Relaxed structures: Ag7Sn

Biaxial strain was applied to Ag7Sn in the (111) plane. Positive strain is tensile. The atoms and the rest of the lattice relaxed, so that the only stress is the imposed one.

Ag7Sn (Fm-3m), relaxed in N12 (VASP):
{"group": "Fm-3m", "cell": {"a": 8.286}, "sites": [["Ag", "4a", 0, 0, 0], ["Ag", "24d", 0, 0.25, 0.25], ["Sn", "4b", 0, 0, 0.5]]}

Ag7Sn (Fm-3m), relaxed in LDA (VASP):
{"group": "Fm-3m", "cell": {"a": 8.122}, "sites": [["Ag", "4a", 0, 0, 0], ["Ag", "24d", 0, 0.25, 0.25], ["Sn", "4b", 0, 0, 0.5]]}

Ag7Sn (Fm-3m), relaxed in HSE12s (our DFT code):
{"group": "Fm-3m", "cell": {"a": 8.389}, "sites": [["Ag", "4a", 0, 0, 0], ["Ag", "24d", 0, 0.25, 0.25], ["Sn", "4b", 0, 0, 0.5]]}

Ag7Sn (Fm-3m), +0.5% biaxial strain in the (111) plane, relaxed in r2SCAN (our DFT code):
{"group": "R-3m", "cell": {"a": 5.91, "c": 14.353}, "sites": [["Ag", "3a", 0, 0, 0], ["Ag", "9d", 0, 0.5, 0.5], ["Ag", "9e", 0, 0.5, 0], ["Sn", "3b", 0, 0, 0.5]]}

Ag7Sn (Fm-3m), +0.5% biaxial strain in the (111) plane, relaxed in PBEsol (our DFT code):
{"group": "R-3m", "cell": {"a": 5.84, "c": 14.18}, "sites": [["Ag", "3a", 0, 0, 0], ["Ag", "9d", 0, 0.5, 0.5], ["Ag", "9e", 0, 0.5, 0], ["Sn", "3b", 0, 0, 0.5]]}

Ag7Sn (Fm-3m), +0.5% biaxial strain in the (111) plane, relaxed in LDA (VASP):
{"group": "R-3m", "cell": {"a": 5.772, "c": 14.01}, "sites": [["Ag", "3a", 0, 0, 0], ["Ag", "9d", 0, 0.5, 0.5], ["Ag", "9e", 0, 0.5, 0], ["Sn", "3b", 0, 0, 0.5]]}

Ag7Sn (Fm-3m), +0.5% biaxial strain in the (111) plane, relaxed in r2SCAN+SOC (our DFT code):
{"group": "R-3m", "cell": {"a": 5.909, "c": 14.344}, "sites": [["Ag", "3a", 0, 0, 0], ["Ag", "9d", 0, 0.5, 0.5], ["Ag", "9e", 0, 0.5, 0], ["Sn", "3b", 0, 0, 0.5]]}

Ag7Sn (Fm-3m), +0.5% biaxial strain in the (111) plane, relaxed in HSE06 (our DFT code):
{"group": "R-3m", "cell": {"a": 5.946, "c": 14.435}, "sites": [["Ag", "3a", 0, 0, 0], ["Ag", "9d", 0, 0.5, 0.5], ["Ag", "9e", 0, 0.5, 0], ["Sn", "3b", 0, 0, 0.5]]}

Ag7Sn (Fm-3m), +1% biaxial strain in the (111) plane, relaxed in r2SCAN (our DFT code):
{"group": "R-3m", "cell": {"a": 5.94, "c": 14.298}, "sites": [["Ag", "3a", 0, 0, 0], ["Ag", "9d", 0, 0.5, 0.5], ["Ag", "9e", 0, 0.5, 0], ["Sn", "3b", 0, 0, 0.5]]}

Ag7Sn (Fm-3m), +1% biaxial strain in the (111) plane, relaxed in PBEsol (our DFT code):
{"group": "R-3m", "cell": {"a": 5.869, "c": 14.125}, "sites": [["Ag", "3a", 0, 0, 0], ["Ag", "9d", 0, 0.5, 0.5], ["Ag", "9e", 0, 0.5, 0], ["Sn", "3b", 0, 0, 0.5]]}

Ag7Sn (Fm-3m), +1% biaxial strain in the (111) plane, relaxed in LDA (VASP):
{"group": "R-3m", "cell": {"a": 5.801, "c": 13.954}, "sites": [["Ag", "3a", 0, 0, 0], ["Ag", "9d", 0, 0.5, 0.5], ["Ag", "9e", 0, 0.5, 0], ["Sn", "3b", 0, 0, 0.5]]}

Ag7Sn (Fm-3m), +1% biaxial strain in the (111) plane, relaxed in r2SCAN+SOC (our DFT code):
{"group": "R-3m", "cell": {"a": 5.938, "c": 14.289}, "sites": [["Ag", "3a", 0, 0, 0], ["Ag", "9d", 0, 0.5, 0.5], ["Ag", "9e", 0, 0.5, 0], ["Sn", "3b", 0, 0, 0.5]]}

Ag7Sn (Fm-3m), +1% biaxial strain in the (111) plane, relaxed in HSE06 (our DFT code):
{"group": "R-3m", "cell": {"a": 5.976, "c": 14.376}, "sites": [["Ag", "3a", 0, 0, 0], ["Ag", "9d", 0, 0.5, 0.5], ["Ag", "9e", 0, 0.5, 0], ["Sn", "3b", 0, 0, 0.5]]}

Ag7Sn (Fm-3m), +1.5% biaxial strain in the (111) plane, relaxed in r2SCAN (our DFT code):
{"group": "R-3m", "cell": {"a": 5.969, "c": 14.243}, "sites": [["Ag", "3a", 0, 0, 0], ["Ag", "9d", 0, 0.5, 0.5], ["Ag", "9e", 0, 0.5, 0], ["Sn", "3b", 0, 0, 0.5]]}

Ag7Sn (Fm-3m), +1.5% biaxial strain in the (111) plane, relaxed in PBEsol (our DFT code):
{"group": "R-3m", "cell": {"a": 5.899, "c": 14.07}, "sites": [["Ag", "3a", 0, 0, 0], ["Ag", "9d", 0, 0.5, 0.5], ["Ag", "9e", 0, 0.5, 0], ["Sn", "3b", 0, 0, 0.5]]}

Ag7Sn (Fm-3m), +1.5% biaxial strain in the (111) plane, relaxed in N12 (VASP):
{"group": "R-3m", "cell": {"a": 5.947, "c": 14.194}, "sites": [["Ag", "3a", 0, 0, 0], ["Ag", "9d", 0, 0.5, 0.5], ["Ag", "9e", 0, 0.5, 0], ["Sn", "3b", 0, 0, 0.5]]}

Ag7Sn (Fm-3m), +1.5% biaxial strain in the (111) plane, relaxed in LDA (VASP):
{"group": "R-3m", "cell": {"a": 5.829, "c": 13.897}, "sites": [["Ag", "3a", 0, 0, 0], ["Ag", "9d", 0, 0.5, 0.5], ["Ag", "9e", 0, 0.5, 0], ["Sn", "3b", 0, 0, 0.5]]}

Ag7Sn (Fm-3m), +1.5% biaxial strain in the (111) plane, relaxed in r2SCAN+SOC (our DFT code):
{"group": "R-3m", "cell": {"a": 5.967, "c": 14.235}, "sites": [["Ag", "3a", 0, 0, 0], ["Ag", "9d", 0, 0.5, 0.5], ["Ag", "9e", 0, 0.5, 0], ["Sn", "3b", 0, 0, 0.5]]}

Ag7Sn (Fm-3m), +1.5% biaxial strain in the (111) plane, relaxed in HSE06 (our DFT code):
{"group": "R-3m", "cell": {"a": 6.005, "c": 14.316}, "sites": [["Ag", "3a", 0, 0, 0], ["Ag", "9d", 0, 0.5, 0.5], ["Ag", "9e", 0, 0.5, 0], ["Sn", "3b", 0, 0, 0.5]]}

Ag7Sn (Fm-3m), +1.5% biaxial strain in the (111) plane, relaxed in HSE12s (our DFT code):
{"group": "R-3m", "cell": {"a": 6.021, "c": 14.354}, "sites": [["Ag", "3a", 0, 0, 0], ["Ag", "9d", 0, 0.5, 0.5], ["Ag", "9e", 0, 0.5, 0], ["Sn", "3b", 0, 0, 0.5]]}

Ag7Sn (Fm-3m), +1.5% biaxial strain in the (111) plane, other dimensions held, relaxed in r2SCAN (our DFT code):
{"group": "R-3m", "cell": {"a": 5.969, "c": 14.406}, "sites": [["Ag", "3a", 0, 0, 0], ["Ag", "9d", 0, 0.5, 0.5], ["Ag", "9e", 0, 0.5, 0], ["Sn", "3b", 0, 0, 0.5]]}

Ag7Sn (Fm-3m), +1.5% biaxial strain in the (111) plane, other dimensions held, relaxed in PBEsol (our DFT code):
{"group": "R-3m", "cell": {"a": 5.899, "c": 14.235}, "sites": [["Ag", "3a", 0, 0, 0], ["Ag", "9d", 0, 0.5, 0.5], ["Ag", "9e", 0, 0.5, 0], ["Sn", "3b", 0, 0, 0.5]]}

Ag7Sn (Fm-3m), +1.5% biaxial strain in the (111) plane, other dimensions held, relaxed in r2SCAN+SOC (our DFT code):
{"group": "R-3m", "cell": {"a": 5.967, "c": 14.401}, "sites": [["Ag", "3a", 0, 0, 0], ["Ag", "9d", 0, 0.5, 0.5], ["Ag", "9e", 0, 0.5, 0], ["Sn", "3b", 0, 0, 0.5]]}

Ag7Sn (Fm-3m), +1.5% biaxial strain in the (111) plane, other dimensions held, relaxed in HSE06 (our DFT code):
{"group": "R-3m", "cell": {"a": 6.005, "c": 14.493}, "sites": [["Ag", "3a", 0, 0, 0], ["Ag", "9d", 0, 0.5, 0.5], ["Ag", "9e", 0, 0.5, 0], ["Sn", "3b", 0, 0, 0.5]]}
